Relaxed structures: Mg2CdZn3S6

One point defect at a time was put into Mg2CdZn3S6: S vacancy (next to 3 Mg and 1 Zn); S vacancy (next to 1 Cd, 1 Mg and 2 Zn); Zn vacancy (site 1 of 3). The perfect cell has 48 atoms. Its lattice was held, and the atoms relaxed.

Mg2CdZn3S6 (Cm), relaxed in r2SCAN:
{"group": "Cm", "cell": {"a": 20.55, "b": 3.924, "c": 6.402, "beta": 90.01}, "sites": [["Cd", "2a", 0.0582, 0.5, 0.5032], ["Mg", "2a", 0.3842, 0.5, 0.5], ["Mg", "2a", 0.4434, 0, 0.9999], ["S", "2a", 0.0596, 0.5, 0.8981], ["S", "2a", 0.1196, 0, 0.3614], ["S", "2a", 0.2232, 0, 0.8672], ["S", "2a", 0.2732, 0.5, 0.3668], ["S", "2a", 0.3833, 0.5, 0.8812], ["S", "2a", 0.4416, 0, 0.3797], ["Zn", "2a", 0.1161, 0, 0.9973], ["Zn", "2a", 0.224, 0, 0.4972], ["Zn", "2a", 0.2744, 0.5, 0.9979]]}

Mg2CdZn3S6 (started in Cm), relaxed in PBEsol (doubtful: it relaxed to a cell whose proportions differ from the given one's by over 8%):
48
Lattice="-0.0004 7.8043 6.3599 0.0004 7.8043 -6.3599 -10.2306 -1.9511 0.0007" pbc="T T T"
S -7.787 5.854 -4.061
S -4.657 7.804 -4.028
S -1.177 5.853 -3.939
S -1.177 9.755 -3.939
Cd -9.034 3.902 -3.158
Mg -2.375 3.902 -3.184
Zn -5.655 5.853 -3.194
Cd -9.034 7.805 -3.158
Mg -2.375 7.804 -3.184
Zn -5.655 9.755 -3.194
S -5.666 1.951 -0.843
S -5.666 5.853 -0.843
S -5.666 9.755 -0.843
S -8.997 0 -0.652
S -8.997 3.902 -0.652
S -2.405 3.902 -0.748
S -8.997 7.805 -0.652
S -2.405 7.804 -0.748
S -8.997 11.707 -0.652
S -2.405 11.707 -0.748
Zn -4.626 0 -0.012
Zn -7.852 1.951 -0.019
Mg -1.151 1.951 -0.008
Zn -4.626 3.902 -0.012
Zn -7.852 5.853 -0.019
Mg -1.151 5.853 -0.008
Zn -4.626 7.804 -0.012
Zn -7.852 9.756 -0.019
Mg -1.151 9.755 -0.008
Zn -4.626 11.706 -0.012
Zn -7.852 13.658 -0.019
Mg -1.151 13.658 -0.008
S -7.788 1.951 2.299
S -4.657 3.902 2.332
S -7.788 5.854 2.299
S -4.657 7.804 2.332
S -7.788 9.756 2.299
S -4.657 11.706 2.332
S -1.178 5.853 2.421
S -1.178 9.755 2.421
Cd -9.034 3.902 3.202
Mg -2.376 3.902 3.176
Zn -5.655 5.853 3.166
Cd -9.034 7.805 3.202
Mg -2.376 7.804 3.176
Zn -5.655 9.755 3.166
S -5.666 5.853 5.517
S -2.406 7.804 5.612

A neutral S vacancy (next to 3 Mg and 1 Zn) in Mg2CdZn3S6 (Cm), 48-atom cell, relaxed in r2SCAN:
47
Lattice="-0.0007 7.8475 6.4019 0.0007 7.8475 -6.4019 -10.275 -1.9619 0.0011" pbc="T T T"
S -7.824 5.883 -4.102
S -4.67 7.85 -4.031
S -1.247 5.934 -3.854
S -1.255 9.758 -3.852
Cd -9.073 3.918 -3.176
Mg -2.391 3.898 -3.205
Zn -5.684 5.872 -3.211
Cd -9.083 7.843 -3.179
Zn -5.691 9.825 -3.21
Mg -2.485 7.845 -2.946
S -5.706 1.954 -0.873
S -5.623 5.925 -0.856
S -5.634 9.766 -0.855
S -2.394 3.934 -0.752
S -2.398 11.764 -0.751
S -9.09 0.002 -0.646
S -9.088 3.969 -0.643
S -9.1 7.823 -0.648
S -9.059 11.749 -0.645
Zn -4.149 7.849 -0.198
Mg -1.254 5.983 -0.058
Mg -1.266 9.713 -0.061
Zn -4.638 0.003 0.003
Zn -7.92 1.976 -0.03
Zn -4.658 3.926 -0.041
Zn -7.842 5.915 -0.024
Zn -7.861 9.771 -0.028
Zn -4.662 11.766 -0.041
Zn -7.896 13.731 -0.037
Mg -1.187 1.962 0.093
Mg -1.167 13.727 0.089
S -7.839 1.968 2.308
S -4.665 3.923 2.329
S -7.806 5.895 2.313
S -4.596 7.85 2.25
S -7.821 9.796 2.309
S -4.668 11.768 2.329
S -1.217 5.913 2.38
S -1.224 9.783 2.376
Zn -5.64 5.921 3.135
Zn -5.651 9.774 3.135
Cd -9.097 3.941 3.217
Mg -2.39 3.951 3.198
Cd -9.107 7.841 3.214
Mg -2.39 7.848 3.246
S -5.691 5.9 5.527
S -2.39 7.843 5.681

A neutral S vacancy (next to 3 Mg and 1 Zn) in Mg2CdZn3S6 (Cm), 48-atom cell, relaxed in PBEsol (doubtful: it relaxed to a cell whose proportions differ from the given one's by over 8%):
47
Lattice="-0.0004 7.8043 6.3599 0.0004 7.8043 -6.3599 -10.2306 -1.9511 0.0007" pbc="T T T"
S -7.792 5.852 -4.078
S -4.649 7.807 -4
S -1.228 5.91 -3.81
S -1.237 9.696 -3.808
Cd -9.028 3.899 -3.153
Mg -2.378 3.872 -3.192
Zn -5.661 5.844 -3.196
Cd -9.038 7.799 -3.156
Zn -5.669 9.766 -3.194
Mg -2.478 7.801 -2.869
S -5.677 1.942 -0.865
S -5.598 5.892 -0.851
S -5.612 9.714 -0.849
S -9.035 0.002 -0.652
S -2.39 3.919 -0.74
S -9.003 11.684 -0.652
S -2.395 11.693 -0.739
S -9.03 3.946 -0.643
S -9.046 7.779 -0.647
Zn -4.226 7.806 -0.169
Mg -1.257 5.994 -0.095
Mg -1.272 9.614 -0.099
Zn -4.615 0.004 0.007
Zn -7.881 1.965 -0.034
Zn -4.633 3.901 -0.04
Zn -7.809 5.88 -0.027
Zn -7.831 9.717 -0.03
Zn -4.638 11.705 -0.04
Zn -7.857 13.656 -0.044
Mg -1.171 1.955 0.099
Mg -1.151 13.647 0.094
S -4.589 7.807 2.236
S -7.808 1.955 2.292
S -4.657 3.901 2.312
S -7.774 5.863 2.299
S -1.194 5.885 2.348
S -7.791 9.743 2.295
S -1.201 9.726 2.343
S -4.659 11.704 2.312
Zn -5.62 5.883 3.122
Zn -5.633 9.726 3.121
Cd -9.056 3.918 3.188
Mg -2.377 3.935 3.17
Cd -9.069 7.797 3.187
Mg -2.373 7.805 3.223
S -5.66 5.869 5.493
S -2.384 7.799 5.652

A neutral S vacancy (next to 1 Cd, 1 Mg and 2 Zn) in Mg2CdZn3S6 (Cm), 48-atom cell, relaxed in r2SCAN:
47
Lattice="-0.0007 7.8475 6.4019 0.0007 7.8475 -6.4019 -10.275 -1.9619 0.0011" pbc="T T T"
S -4.637 7.853 -4.08
S -1.206 5.89 -3.979
S -7.923 6.09 -3.94
S -1.045 9.834 -3.83
Cd -9.032 3.948 -3.314
Zn -5.727 5.902 -3.288
Zn -5.7 9.801 -3.259
Mg -2.384 3.913 -3.242
Mg -2.345 7.891 -3.225
Cd -9.04 8.042 -2.32
S -5.726 1.957 -0.881
S -5.618 5.878 -0.884
S -5.738 9.788 -0.882
S -2.355 3.892 -0.776
S -2.38 7.871 -0.775
S -2.45 11.822 -0.788
S -9.064 -0.016 -0.682
S -9.051 3.849 -0.726
S -9.066 11.815 -0.639
Zn -8.064 9.661 -0.245
Mg -1.14 9.884 -0.152
Zn -4.633 0.005 -0.041
Zn -7.905 1.885 0.049
Zn -4.583 3.876 -0.043
Mg -1.168 5.893 -0.012
Zn -4.627 7.887 -0.012
Zn -4.696 11.756 -0.03
Mg -1.187 13.77 -0.015
Mg -1.117 1.968 0.133
Zn -7.645 5.458 0.058
Zn -7.919 13.769 0.112
S -7.861 9.772 2.143
S -4.664 3.921 2.323
S -7.832 5.903 2.274
S -4.657 7.847 2.348
S -1.178 9.829 2.29
S -4.699 11.767 2.335
S -7.874 1.885 2.372
S -1.195 5.904 2.417
Zn -5.741 9.796 3.125
Cd -9.066 3.911 3.228
Mg -2.367 3.915 3.169
Zn -5.679 5.882 3.186
Cd -9.108 7.892 3.214
Mg -2.352 7.888 3.174
S -5.735 5.892 5.564
S -2.388 7.911 5.631

A neutral S vacancy (next to 1 Cd, 1 Mg and 2 Zn) in Mg2CdZn3S6 (Cm), 48-atom cell, relaxed in PBEsol (doubtful: it relaxed to a cell whose proportions differ from the given one's by over 8%):
47
Lattice="-0.0004 7.8043 6.3599 0.0004 7.8043 -6.3599 -10.2306 -1.9511 0.0007" pbc="T T T"
S -4.632 7.809 -4.055
S -1.182 5.857 -3.946
S -7.896 6.061 -3.908
S -1.013 9.778 -3.779
Cd -8.985 3.924 -3.29
Zn -5.706 5.868 -3.262
Mg -2.375 3.884 -3.23
Mg -2.342 7.846 -3.202
Zn -5.678 9.747 -3.234
Cd -8.984 7.99 -2.316
S -5.705 1.945 -0.873
S -5.593 5.85 -0.88
S -5.718 9.731 -0.875
S -2.361 3.866 -0.765
S -2.381 7.835 -0.758
S -2.453 11.752 -0.773
S -9.013 -0.017 -0.681
S -9 3.826 -0.729
S -9.011 11.745 -0.64
Zn -8.023 9.608 -0.246
Mg -1.08 9.834 -0.191
Zn -4.621 0.004 -0.043
Zn -7.87 1.88 0.049
Zn -4.579 3.858 -0.044
Zn -7.625 5.458 0.045
Mg -1.159 5.862 -0.022
Zn -4.611 7.844 -0.009
Zn -4.683 11.686 -0.027
Mg -1.177 13.692 -0.023
Mg -1.106 1.957 0.141
Zn -7.881 13.692 0.11
S -7.832 9.719 2.127
S -4.661 3.899 2.307
S -7.804 5.874 2.263
S -4.65 7.802 2.335
S -1.153 9.774 2.258
S -4.694 11.701 2.321
S -7.845 1.868 2.366
S -1.171 5.868 2.407
Mg -2.363 3.893 3.148
Mg -2.341 7.848 3.145
Zn -5.725 9.74 3.109
Cd -9.019 3.893 3.205
Zn -5.663 5.849 3.168
Cd -9.071 7.85 3.192
S -5.712 5.856 5.531
S -2.39 7.872 5.6

A neutral Zn vacancy (site 1 of 3) in Mg2CdZn3S6 (Cm), 48-atom cell, spin-polarized, relaxed in r2SCAN:
47
Lattice="-0.0007 7.8475 6.4019 0.0007 7.8475 -6.4019 -10.275 -1.9619 0.0011" pbc="T T T"
S -7.811 5.877 -4.088
S -1.193 5.878 -3.955
S -4.66 7.848 -4.013
S -1.188 9.817 -3.958
Cd -9.079 3.92 -3.175
Mg -2.377 3.92 -3.193
Zn -5.648 5.911 -3.246
Cd -9.07 7.849 -3.194
Mg -2.387 7.85 -3.214
Zn -5.65 9.784 -3.243
S -5.733 2.086 -0.903
S -5.685 5.896 -0.861
S -5.69 9.792 -0.859
S -2.387 3.933 -0.754
S -2.39 7.849 -0.759
S -2.393 11.761 -0.754
S -9.046 7.846 -0.659
S -9.041 0.005 -0.64
S -9.048 3.931 -0.646
S -9.06 11.764 -0.644
Mg -1.181 1.941 0.008
Zn -7.868 1.963 -0.013
Zn -4.621 3.925 -0.023
Zn -7.882 5.891 -0.026
Mg -1.167 5.892 0.012
Zn -4.616 7.846 -0.011
Zn -7.89 9.807 -0.029
Mg -1.162 9.805 0.008
Zn -4.631 11.767 -0.027
Zn -7.877 13.732 -0.019
Mg -1.202 13.757 0.013
S -7.814 1.978 2.318
S -4.656 3.922 2.338
S -7.826 5.889 2.305
S -4.672 7.844 2.347
S -7.824 9.801 2.304
S -4.658 11.77 2.337
S -1.212 5.898 2.441
S -1.209 9.799 2.438
Cd -9.097 3.931 3.231
Mg -2.376 3.925 3.209
Zn -5.68 5.874 3.184
Cd -9.096 7.845 3.237
Zn -5.676 9.814 3.178
Mg -2.399 7.85 3.269
S -5.742 5.759 5.503
S -2.385 7.854 5.667

A neutral Zn vacancy (site 1 of 3) in Mg2CdZn3S6 (Cm), 48-atom cell, spin-polarized, relaxed in PBEsol (doubtful):
47
Lattice="-0.0004 7.8043 6.3599 0.0004 7.8043 -6.3599 -10.2306 -1.9511 0.0007" pbc="T T T"
S -7.778 5.846 -4.062
S -4.668 7.804 -4.061
S -1.168 5.848 -3.925
S -1.167 9.76 -3.929
Cd -9.032 3.902 -3.15
Mg -2.378 3.899 -3.181
Zn -5.619 5.902 -3.217
Cd -9.026 7.805 -3.177
Mg -2.412 7.805 -3.218
Zn -5.619 9.704 -3.214
S -5.669 2.01 -0.87
S -5.66 5.867 -0.85
S -2.402 7.804 -0.76
S -5.663 9.738 -0.847
S -2.399 3.908 -0.743
S -8.99 7.803 -0.661
S -2.403 11.698 -0.741
S -8.98 0.005 -0.638
S -8.989 3.906 -0.644
S -8.997 11.706 -0.643
Mg -1.173 1.919 -0.01
Zn -7.798 1.952 -0.027
Zn -4.631 3.887 -0.035
Zn -7.841 5.857 -0.029
Mg -1.159 5.858 0
Zn -4.608 7.803 -0.001
Mg -1.157 9.749 -0.005
Zn -7.849 9.756 -0.031
Zn -4.639 11.719 -0.038
Zn -7.807 13.659 -0.033
Mg -1.191 13.693 -0.005
S -7.78 1.966 2.301
S -4.666 3.896 2.32
S -7.792 5.856 2.295
S -4.675 7.801 2.337
S -7.791 9.749 2.293
S -4.667 11.71 2.32
S -1.188 5.869 2.431
S -1.186 9.74 2.427
Cd -9.048 3.906 3.212
Mg -2.377 3.903 3.18
Zn -5.662 5.834 3.194
Cd -9.05 7.803 3.22
Zn -5.659 9.769 3.19
Mg -2.396 7.806 3.266
S -5.675 5.791 5.492
S -2.425 7.81 5.657
